Relaxed structures: NaCdSb

In NaCdSb, one Cd atom in 8 was replaced by Cu, Ga or In. All runs used one cell of 24 atoms, in which the atoms and the lattice relaxed.

NaCdSb (Pnma), relaxed in PBEsol (our DFT code):
{"group": "Pnma", "cell": {"a": 7.926, "b": 4.717, "c": 8.451}, "sites": [["Cd", "4c", 0.151, 0.25, 0.4232], ["Na", "4c", 0.0133, 0.25, 0.8198], ["Sb", "4c", 0.2212, 0.75, 0.6058]]}

NaCdSb (Pnma), relaxed in r2SCAN+rVV10 (our DFT code):
{"group": "Pnma", "cell": {"a": 7.918, "b": 4.712, "c": 8.495}, "sites": [["Cd", "4c", 0.1495, 0.25, 0.424], ["Na", "4c", 0.0148, 0.25, 0.8197], ["Sb", "4c", 0.225, 0.75, 0.6061]]}

NaCdSb (Pnma), relaxed in LDA (CP2K):
{"group": "Pnma", "cell": {"a": 7.787, "b": 4.677, "c": 8.314}, "sites": [["Cd", "4c", 0.152, 0.25, 0.4163], ["Na", "4c", 0.0089, 0.25, 0.813], ["Sb", "4c", 0.2246, 0.75, 0.5971]]}

Cu substituting for Cd in NaCdSb (Pnma), 1 in 8, relaxed in r2SCAN (our DFT code):
24
Lattice="4.6943 0.0278 -7.9189 4.6943 -0.0278 7.9189 -4.6943 -8.4332 0.0294" pbc="T T T"
Cd -1.174 -7.804 -5.185
Na 3.521 -2.681 -4.104
Na 1.197 -5.793 -3.876
Cd 5.879 -0.651 -2.77
Sb 3.521 -7.51 -2.299
Sb -1.174 -7.537 -2.202
Sb 1.166 -3.328 -1.741
Sb 5.875 -3.328 -1.741
Cd 3.521 -4.875 -1.166
Cd -1.174 -4.868 -1.12
Na 3.521 -1.496 -0.087
Na 8.215 -1.46 -0.114
Na -3.497 -6.906 0.131
Na 1.15 -6.906 0.131
Cd 1.11 -3.545 1.275
Cd 5.932 -3.545 1.275
Sb -1.174 -5.272 1.837
Sb 3.521 -5.105 1.773
Sb 1.301 -0.815 2.214
Sb 5.74 -0.815 2.214
Cu -1.174 -7.789 2.862
Na 3.521 -2.672 3.856
Na 1.15 -5.821 4.043
Cd 5.856 -0.678 5.149

Cu substituting for Cd in NaCdSb (Pnma), 1 in 8, relaxed in PBEsol (our DFT code):
24
Lattice="4.67 0.0488 -7.8586 4.67 -0.0488 7.8586 -4.67 -8.3484 0.0519" pbc="T T T"
Cd -1.167 -7.706 -5.136
Na 3.502 -2.631 -4.062
Na 1.181 -5.727 -3.848
Cd 5.838 -0.647 -2.72
Sb 3.502 -7.434 -2.316
Sb -1.168 -7.445 -2.182
Sb 1.165 -3.298 -1.701
Sb 5.84 -3.298 -1.701
Cd 3.502 -4.836 -1.153
Cd -1.167 -4.808 -1.082
Na 3.503 -1.481 -0.071
Na 8.172 -1.436 -0.1
Na -3.492 -6.839 0.132
Na 1.157 -6.839 0.132
Cd 1.101 -3.512 1.279
Cd 5.904 -3.512 1.279
Sb -1.167 -5.231 1.834
Sb 3.503 -5.053 1.758
Sb 1.3 -0.806 2.224
Sb 5.705 -0.806 2.224
Cu -1.167 -7.713 2.823
Na 3.502 -2.651 3.858
Na 1.154 -5.776 4.011
Cd 5.837 -0.696 5.139

Cu substituting for Cd in NaCdSb (Pnma), 1 in 8, relaxed in r2SCAN+rVV10 (our DFT code):
24
Lattice="4.6653 0.0232 -7.8517 4.6653 -0.0232 7.8517 -4.6653 -8.3966 0.0245" pbc="T T T"
Cd -1.166 -7.78 -5.145
Na 3.499 -2.668 -4.073
Na 1.182 -5.771 -3.841
Cd 5.845 -0.641 -2.755
Sb 3.499 -7.472 -2.261
Sb -1.166 -7.501 -2.174
Sb 1.156 -3.311 -1.745
Sb 5.842 -3.311 -1.745
Cd 3.499 -4.84 -1.155
Cd -1.166 -4.843 -1.104
Na 3.499 -1.5 -0.097
Na 8.164 -1.457 -0.11
Na -3.483 -6.87 0.12
Na 1.151 -6.87 0.12
Cd 1.099 -3.536 1.261
Cd 5.899 -3.536 1.261
Sb -1.166 -5.261 1.836
Sb 3.499 -5.083 1.771
Sb 1.294 -0.813 2.174
Sb 5.704 -0.813 2.174
Cu -1.166 -7.769 2.851
Na 3.499 -2.655 3.821
Na 1.151 -5.794 4.011
Cd 5.819 -0.664 5.097

Cu substituting for Cd in NaCdSb (Pnma), 1 in 8, relaxed in LDA (CP2K):
24
Lattice="4.617 0.0411 -7.715 4.617 -0.0411 7.715 -4.617 -8.2376 0.0435" pbc="T T T"
Cd -1.154 -7.578 -5.079
Na 3.463 -2.538 -3.991
Na 1.14 -5.693 -3.79
Cd 5.787 -0.677 -2.673
Sb 3.463 -7.362 -2.224
Sb -1.154 -7.411 -2.131
Sb 1.138 -3.308 -1.713
Sb 5.787 -3.308 -1.713
Cd -1.154 -4.807 -1.057
Cd 3.463 -4.783 -1.125
Na 3.463 -1.537 -0.091
Na 8.08 -1.461 -0.068
Na -3.463 -6.701 0.102
Na 1.155 -6.701 0.102
Cd 1.074 -3.425 1.264
Cd 5.852 -3.425 1.264
Sb -1.154 -5.126 1.839
Sb 3.463 -4.928 1.763
Sb 1.297 -0.744 2.139
Sb 5.629 -0.744 2.139
Cu -1.154 -7.574 2.802
Na 3.463 -2.568 3.797
Na 1.169 -5.734 3.925
Cd 5.755 -0.718 5.042

Ga substituting for Cd in NaCdSb (Pnma), 1 in 8, relaxed in r2SCAN (our DFT code):
24
Lattice="4.7842 -0.0029 -7.9274 4.7842 0.0029 7.9274 -4.7842 -8.4736 -0.0031" pbc="T T T"
Cd -1.196 -7.833 -5.168
Na 3.588 -2.699 -4.08
Na 1.169 -5.795 -3.872
Cd 5.973 -0.666 -2.762
Sb 3.588 -7.605 -2.267
Sb -1.196 -7.615 -2.198
Sb 1.184 -3.368 -1.752
Sb 5.993 -3.368 -1.752
Cd -1.196 -4.916 -1.17
Cd 3.588 -4.897 -1.245
Na 3.588 -1.546 -0.103
Na 8.372 -1.525 -0.098
Na -3.593 -6.914 0.07
Na 1.201 -6.914 0.07
Cd 1.18 -3.558 1.233
Cd 5.996 -3.558 1.233
Sb 3.588 -5.115 1.73
Sb -1.196 -5.178 1.819
Sb 1.244 -0.807 2.19
Sb 5.932 -0.807 2.19
Ga -1.196 -7.845 2.807
Na 3.588 -2.697 3.866
Na 1.223 -5.792 4.055
Cd 5.988 -0.663 5.166

Ga substituting for Cd in NaCdSb (Pnma), 1 in 8, relaxed in PBEsol (our DFT code):
24
Lattice="4.7754 -0.0157 -7.8514 4.7754 0.0157 7.8514 -4.7754 -8.3833 -0.0168" pbc="T T T"
Cd -1.194 -7.759 -5.131
Na 3.582 -2.662 -4.027
Na 1.154 -5.74 -3.852
Cd 5.963 -0.662 -2.723
Sb 3.582 -7.529 -2.283
Sb -1.194 -7.549 -2.195
Sb 1.178 -3.337 -1.715
Sb 5.985 -3.337 -1.715
Cd 3.582 -4.847 -1.276
Cd -1.194 -4.872 -1.182
Na 3.582 -1.549 -0.09
Na 8.357 -1.513 -0.082
Na -3.594 -6.829 0.031
Na 1.206 -6.829 0.031
Cd 1.183 -3.519 1.237
Cd 5.98 -3.519 1.237
Sb 3.582 -5.062 1.675
Sb -1.194 -5.12 1.78
Sb 1.244 -0.786 2.178
Sb 5.919 -0.786 2.178
Ga -1.194 -7.759 2.756
Na 3.582 -2.662 3.84
Na 1.234 -5.725 3.999
Cd 5.975 -0.646 5.129

Ga substituting for Cd in NaCdSb (Pnma), 1 in 8, relaxed in r2SCAN+rVV10 (our DFT code):
24
Lattice="4.6924 0.0136 -7.8454 4.6924 -0.0136 7.8454 -4.6924 -8.5444 0.0145" pbc="T T T"
Cd -1.173 -7.877 -5.095
Na 3.519 -2.71 -4.037
Na 1.142 -5.825 -3.809
Cd 5.863 -0.679 -2.727
Sb 3.519 -7.65 -2.21
Sb -1.173 -7.654 -2.127
Sb 1.165 -3.385 -1.767
Sb 5.874 -3.385 -1.767
Cd 3.519 -4.937 -1.223
Cd -1.173 -4.939 -1.123
Na 3.519 -1.575 -0.135
Na 8.212 -1.543 -0.107
Na -3.52 -6.983 0.121
Na 1.174 -6.983 0.121
Cd 1.147 -3.591 1.208
Cd 5.892 -3.591 1.208
Sb 3.519 -5.183 1.731
Sb -1.173 -5.195 1.858
Sb 1.254 -0.857 2.154
Sb 5.785 -0.857 2.154
Ga -1.173 -7.846 2.78
Na 3.519 -2.753 3.811
Na 1.204 -5.839 4.036
Cd 5.868 -0.693 5.119

Ga substituting for Cd in NaCdSb (Pnma), 1 in 8, relaxed in LDA (CP2K):
24
Lattice="4.7435 -0.0319 -7.6888 4.7435 0.0319 7.6888 -4.7435 -8.2453 -0.0341" pbc="T T T"
Cd -1.186 -7.611 -5.044
Na 3.558 -2.551 -3.922
Na 1.114 -5.697 -3.799
Cd 5.933 -0.698 -2.672
Sb 3.558 -7.46 -2.224
Sb -1.186 -7.508 -2.127
Sb 1.16 -3.338 -1.695
Sb 5.956 -3.338 -1.695
Cd 3.558 -4.798 -1.305
Cd -1.186 -4.857 -1.177
Na 3.558 -1.615 -0.076
Na -3.581 -6.663 -0.033
Na 1.21 -6.663 -0.033
Na 8.301 -1.543 -0.04
Cd 1.174 -3.411 1.246
Cd 5.942 -3.411 1.246
Sb 3.558 -4.928 1.637
Sb -1.186 -4.977 1.761
Sb 1.254 -0.694 2.089
Sb 5.861 -0.694 2.089
Ga -1.186 -7.574 2.689
Na 3.558 -2.583 3.769
Na 1.258 -5.665 3.889
Cd 5.926 -0.666 5.017

In substituting for Cd in NaCdSb (Pnma), 1 in 8, relaxed in r2SCAN (our DFT code):
24
Lattice="4.7382 -0.0003 -7.8987 4.7382 0.0003 7.8987 -4.7382 -8.6964 0.0001" pbc="T T T"
Cd -1.185 -7.99 -5.113
Na 3.554 -2.781 -4.039
Na 1.137 -5.887 -3.824
Cd 5.908 -0.699 -2.723
Sb 3.554 -7.805 -2.18
Sb -1.185 -7.791 -2.139
Sb 1.183 -3.45 -1.786
Sb 5.925 -3.45 -1.786
Cd -1.185 -5.036 -1.187
Cd 3.554 -5.036 -1.247
Na 3.554 -1.6 -0.152
Na 8.292 -1.604 -0.134
Na -3.567 -7.117 0.114
Na 1.198 -7.117 0.114
Cd 1.201 -3.661 1.185
Cd 5.906 -3.661 1.185
Sb 3.554 -5.274 1.742
Sb -1.185 -5.201 1.813
Sb 1.181 -0.908 2.165
Sb 5.926 -0.908 2.165
In -1.185 -7.981 2.747
Na 3.554 -2.814 3.83
Na 1.232 -5.887 4.075
Cd 5.937 -0.699 5.176

In substituting for Cd in NaCdSb (Pnma), 1 in 8, relaxed in PBEsol (our DFT code):
24
Lattice="4.7145 -0.0074 -7.817 4.7145 0.0074 7.817 -4.7145 -8.6211 -0.0077" pbc="T T T"
Cd -1.179 -7.924 -5.07
Na 3.536 -2.747 -3.988
Na 1.129 -5.848 -3.793
Cd 5.881 -0.693 -2.692
Sb 3.536 -7.739 -2.171
Sb -1.179 -7.73 -2.124
Sb 1.176 -3.42 -1.757
Sb 5.896 -3.42 -1.757
Cd 3.536 -4.994 -1.258
Cd -1.179 -4.996 -1.191
Na 3.536 -1.601 -0.14
Na 8.25 -1.599 -0.124
Na -3.552 -7.044 0.094
Na 1.194 -7.044 0.094
Cd 1.199 -3.628 1.184
Cd 5.872 -3.628 1.184
Sb 3.536 -5.23 1.701
Sb -1.179 -5.149 1.776
Sb 1.168 -0.901 2.15
Sb 5.904 -0.901 2.15
In -1.179 -7.912 2.696
Na 3.536 -2.778 3.793
Na 1.228 -5.84 4.024
Cd 5.905 -0.685 5.125

In substituting for Cd in NaCdSb (Pnma), 1 in 8, relaxed in r2SCAN+rVV10 (our DFT code):
24
Lattice="4.709 0.0002 -7.8216 4.709 -0.0002 7.8216 -4.709 -8.6655 0.0007" pbc="T T T"
Cd -1.177 -7.967 -5.059
Na 3.532 -2.759 -3.999
Na 1.13 -5.876 -3.783
Cd 5.87 -0.694 -2.695
Sb 3.532 -7.775 -2.151
Sb -1.177 -7.762 -2.097
Sb 1.175 -3.436 -1.783
Sb 5.888 -3.436 -1.783
Cd -1.177 -5.012 -1.173
Cd 3.532 -5.015 -1.236
Na 3.532 -1.604 -0.149
Na 8.241 -1.602 -0.136
Na -3.547 -7.083 0.114
Na 1.193 -7.083 0.114
Cd 1.195 -3.652 1.173
Cd 5.868 -3.652 1.173
Sb 3.532 -5.259 1.74
Sb -1.177 -5.181 1.812
Sb 1.172 -0.908 2.13
Sb 5.891 -0.908 2.13
In -1.177 -7.956 2.711
Na 3.532 -2.795 3.79
Na 1.224 -5.877 4.038
Cd 5.902 -0.694 5.127

In substituting for Cd in NaCdSb (Pnma), 1 in 8, relaxed in LDA (CP2K):
24
Lattice="4.6676 -0.0166 -7.6515 4.6676 0.0166 7.6515 -4.6676 -8.505 -0.0179" pbc="T T T"
Cd -1.167 -7.769 -4.964
Na 3.501 -2.659 -3.872
Na 1.098 -5.824 -3.729
Cd 5.822 -0.734 -2.635
Sb 3.501 -7.693 -2.113
Sb -1.167 -7.691 -2.041
Sb 1.159 -3.426 -1.742
Sb 5.842 -3.426 -1.742
Cd 3.501 -4.973 -1.277
Cd -1.167 -4.985 -1.175
Na 3.501 -1.656 -0.119
Na 8.168 -1.648 -0.12
Na -3.531 -6.891 0.052
Na 1.197 -6.891 0.052
Cd 1.188 -3.527 1.184
Cd 5.814 -3.527 1.184
Sb 3.501 -5.106 1.67
Sb -1.167 -5.026 1.768
Sb 1.152 -0.818 2.064
Sb 5.849 -0.818 2.064
In -1.167 -7.761 2.621
Na 3.501 -2.686 3.72
Na 1.236 -5.808 3.922
Cd 5.847 -0.717 5.017
